Relaxed structures: Ge2As2Te5

One point defect at a time was put into Ge2As2Te5: Ge vacancy; As vacancy. The perfect cell has 36 atoms. Its lattice was held, and the atoms relaxed.

A neutral Ge vacancy in Ge2As2Te5 (P-3m1), 36-atom cell, relaxed in rev-vdW-DF2 (VASP):
{"group": "P3m1", "cell": {"a": 8.298, "c": 16.68}, "sites": [["As", "1b", "1/3", "2/3", 0.1916], ["As", "1b", "1/3", "2/3", 0.8006], ["As", "3d", 0.3314, 0.1657, 0.1713], ["As", "3d", 0.3388, 0.1694, 0.8308], ["Ge", "1c", "2/3", "1/3", 0.4153], ["Ge", "3d", 0.0034, 0.5017, 0.6107], ["Ge", "3d", 0.1665, 0.3329, 0.392], ["Te", "1a", 0, 0, 0.2851], ["Te", "1a", 0, 0, 0.9229], ["Te", "1b", "1/3", "2/3", 0.4971], ["Te", "1c", "2/3", "1/3", 0.0773], ["Te", "1c", "2/3", "1/3", 0.7113], ["Te", "3d", 0.0041, 0.502, 0.9174], ["Te", "3d", 0.1661, 0.3322, 0.7078], ["Te", "3d", 0.1683, 0.3367, 0.0807], ["Te", "3d", 0.3262, 0.1631, 0.499], ["Te", "3d", 0.501, 0.0019, 0.2877]]}

A neutral As vacancy in Ge2As2Te5 (P-3m1), 36-atom cell, relaxed in rev-vdW-DF2 (VASP):
{"group": "P3m1", "cell": {"a": 8.298, "c": 16.68}, "sites": [["As", "1b", "1/3", "2/3", 0.1829], ["As", "3d", 0.3357, 0.1679, 0.1691], ["As", "3d", 0.3453, 0.1726, 0.8394], ["Ge", "1a", 0, 0, 0.6228], ["Ge", "1c", "2/3", "1/3", 0.4027], ["Ge", "3d", 0.0058, 0.5029, 0.6147], ["Ge", "3d", 0.1654, 0.3309, 0.3915], ["Te", "1a", 0, 0, 0.281], ["Te", "1a", 0, 0, 0.9268], ["Te", "1b", "1/3", "2/3", 0.4934], ["Te", "1c", "2/3", "1/3", 0.0714], ["Te", "1c", "2/3", "1/3", 0.7111], ["Te", "3d", 0.01, 0.505, 0.9198], ["Te", "3d", 0.1677, 0.3354, 0.0762], ["Te", "3d", 0.1682, 0.3363, 0.7104], ["Te", "3d", 0.332, 0.166, 0.4929], ["Te", "3d", 0.5004, 0.0008, 0.2817]]}
